Computed properties of Ce2N2Te (P-3m1)

This crystal was modelled from Ce2N2Se (P-3m1) by replacing Se by Te.

Method
Our DFT code relaxed the cell in HSE06, with our DFT code's soft PAW datasets, plane waves to 420 eV, Gaussian smearing of 0.02 eV, and energies, forces and stresses corrected to twice the k-points along each axis by r2SCAN's change. That geometry also served for r2SCAN+D3(BJ)-ATM+SOC (our DFT code) and PBEsol+SOC (GPAW). A copy was also relaxed with r2SCAN (our DFT code).

Computing times, on virtual CPUs of a shared Intel Xeon server
Method | k-points | One run
HSE06 (our DFT code) | 6×6×3 | 5.8 min on 1 CPU
r2SCAN (our DFT code) | 7×7×4 | 56 s on 1 CPU
PBEsol+SOC (GPAW) | 7×7×4 | not given
MGGAC (VASP) | 7×7×4 | not given
r2SCAN+D3(BJ)-ATM+SOC (our DFT code) | 7×7×4 | 5 min on 2 CPUs
DD-RSH-CAM (VASP) | 4×4×2 | not given
RPA@r2SCAN (VASP) | n/a | not given
One run is the wall time to compute the 5-atom cell from scratch, at fixed geometry with those k-points, plus any analysis of its bands, orbitals and charges, which differs between methods. One run of DD-RSH-CAM (VASP) leaves out the run for its permittivity. Semilocal runs correct the energies, forces and stresses of HSE06 (our DFT code) for a coarse k-mesh, and a single run's time leaves them out. The RPA's time for a cell covers about twenty starts of its program, on the primitive cell and several k-meshes, which count as one run.

Structure
The crystal is trigonal (P-3m1). Its primitive cell in extended XYZ format, in Å:
5
Lattice="-1.975 -3.4208 0 3.95 0 0 0 0 7.3408" pbc="T T T"
N 1.975 -1.14 4.522
N 0 -2.281 2.819
Te 0 0 0
Ce 1.975 -1.14 2.301
Ce 0 -2.281 5.039

Ce has 4 N at 2.22 to 2.34 and 3 Te at 3.24 Å.

Properties
Band gap (eV): HSE06 gives 0.96, r2SCAN gives 0.47, r2SCAN+D3(BJ)-ATM+SOC gives 0.36, PBEsol+SOC gives 0.16
Formation energy (eV/atom): HSE06 gives −1.740, r2SCAN gives −1.718
Volume per atom (Å³): HSE06 gives 19.84, r2SCAN gives 20.39
Harmonic-mean electron mass (m_e): r2SCAN gives 2.313
Harmonic-mean hole mass (m_e): r2SCAN gives 0.94
Highest TO phonon at Γ (cm⁻¹): HSE06 gives 490, r2SCAN gives 455

In HSE06 the gap is indirect.

Stability
At 0 K, HSE06 finds no imaginary vibration at the zone centre. The RPA's numerical error is about 5 meV per atom in a crystal with a clear gap and 15 in one without, or at times three times that, so it doesn't resolve smaller differences. In RPA@r2SCAN (VASP), at the HSE06 geometry, this crystal's formation energy from the elements is −1.610 eV/atom.